Relaxed structures: MgTe

In MgTe, one Mg atom in 24 was replaced by In or Au. All runs used one cell of 48 atoms, in which the atoms and the lattice relaxed.

In substituting for Mg in MgTe (P63/mmc), 1 in 24, relaxed in r2SCAN:
{"group": "R-3", "cell": {"a": 14.603, "c": 20.697}, "sites": [["In", "3a", 0, 0, 0], ["Mg", "3b", 0, 0, 0.5], ["Mg", "6c", 0, 0, 0.168], ["Mg", "6c", 0, 0, 0.3335], ["Mg", "9d", 0, 0.5, 0.5], ["Mg", "9e", 0, 0.5, 0], ["Mg", "18f", 0.0004, 0.5005, 0.3334], ["Mg", "18f", 0.0019, 0.5019, 0.1656], ["Te", "18f", 0.0002, 0.3327, 0.0829], ["Te", "18f", 0.0002, 0.1671, 0.2507], ["Te", "18f", 0.0002, 0.1664, 0.5833], ["Te", "18f", 0.0009, 0.8306, 0.0864]]}

In substituting for Mg in MgTe (P63/mmc), 1 in 24, relaxed in PBEsol:
{"group": "R-3", "cell": {"a": 14.498, "c": 20.54}, "sites": [["In", "3a", 0, 0, 0], ["Mg", "3b", 0, 0, 0.5], ["Mg", "6c", 0, 0, 0.1678], ["Mg", "6c", 0, 0, 0.3333], ["Mg", "9d", 0, 0.5, 0.5], ["Mg", "9e", 0, 0.5, 0], ["Mg", "18f", 0, 0.4995, 0.6666], ["Mg", "18f", 0.0022, 0.5023, 0.1656], ["Te", "18f", 0, 0.3328, 0.083], ["Te", "18f", 0.0001, 0.1672, 0.2506], ["Te", "18f", 0.0005, 0.1666, 0.5835], ["Te", "18f", 0.0011, 0.831, 0.0863]]}

Au substituting for Mg in MgTe (P63/mmc), 1 in 24, relaxed in r2SCAN:
{"group": "R-3", "cell": {"a": 14.578, "c": 20.574}, "sites": [["Au", "3a", 0, 0, 0], ["Mg", "3b", 0, 0, 0.5], ["Mg", "6c", 0, 0, 0.1622], ["Mg", "6c", 0, 0, 0.3322], ["Mg", "9d", 0, 0.5, 0.5], ["Mg", "9e", 0, 0.5, 0], ["Mg", "18f", 0.0002, 0.5003, 0.1667], ["Mg", "18f", 0.0008, 0.5005, 0.3337], ["Te", "18f", 0.0001, 0.1663, 0.2493], ["Te", "18f", 0.0002, 0.8338, 0.4164], ["Te", "18f", 0.0003, 0.3339, 0.0836], ["Te", "18f", 0.0004, 0.8315, 0.0824]]}

Au substituting for Mg in MgTe (P63/mmc), 1 in 24, relaxed in PBEsol:
{"group": "R-3", "cell": {"a": 14.471, "c": 20.413}, "sites": [["Au", "3a", 0, 0, 0], ["Mg", "3b", 0, 0, 0.5], ["Mg", "6c", 0, 0, 0.1621], ["Mg", "6c", 0, 0, 0.3324], ["Mg", "9d", 0, 0.5, 0.5], ["Mg", "9e", 0, 0.5, 0], ["Mg", "18f", 0.0002, 0.5003, 0.833], ["Mg", "18f", 0.0014, 0.5007, 0.3338], ["Te", "18f", 0.0002, 0.1662, 0.2491], ["Te", "18f", 0.0003, 0.8321, 0.0816], ["Te", "18f", 0.0003, 0.3341, 0.0837], ["Te", "18f", 0.0004, 0.8339, 0.4164]]}
